Monoclinic PbGe3S4 from first principles

This crystal was modelled from PbGe3Te4 (Cm; itself made from GeTe by substitution) by replacing Te by S.

The geometry is from PBEsol (VASP, 500 eV cutoff) under symmetry constraints. Single-point runs followed with the hybrid HSE06@PBE (GPAW) and r2SCAN (VASP).

Computing times, on virtual CPUs of a shared server
Method | k-points | One run
PBEsol (VASP) | 4×4×6 | not given
r2SCAN (VASP) | 4×4×6 | not given
HSE06@PBE (GPAW) | 2×2×3 | 35 s on 2 CPUs
One run is the wall time to compute the 8-atom cell from scratch, at fixed geometry with those k-points, plus any analysis of its bands, orbitals and charges, which differs between methods.

The cell's proportions changed by 41% as it relaxed. The HSE06@PBE k-mesh misses a band edge, which was reached by a step of 0.16 eV along the PBEsol bands. Spin-orbit coupling is left out of the properties listed below, though the crystal holds Pb. The formation energy's elemental references include the S8 molecule. In PBEsol, the valence edge lies off the points of symmetry and was only roughly located, which at times puts the hole mass 10% or more off.

{"space_group": "Cm (No. 8)", "abc_angstrom": [11.446, 7.678, 4.047], "angles": [90, 108.23, 90], "sites": [["Ge", "2a", 0.0162, 0, 0.8744], ["Ge", "4b", 0.2483, 0.2566, 0.5685], ["S", "2a", 0.7396, 0, 0.1679], ["S", "4b", 0.0342, 0.2358, 0.4655], ["S", "2a", 0.237, 0, 0.1591], ["Pb", "2a", 0.4841, 0, 0.8988]]}

Band gap (eV): PBEsol gives 0.46, HSE06@PBE gives 1.02, r2SCAN gives 0.67
Formation energy (eV/atom): PBEsol gives −0.339
Volume per atom (Å³): PBEsol gives 21.11
Harmonic-mean electron mass (m_e): PBEsol gives 0.218, r2SCAN gives 0.220
Harmonic-mean hole mass (m_e): PBEsol gives 0.30, r2SCAN gives 0.33

In PBEsol the gap is indirect; the valence edge is mainly S p and Ge s; the conduction edge is mainly Ge p and Pb p. The machine-learned potential PET-OMat-S has no result, as it relaxes the crystal to another structure.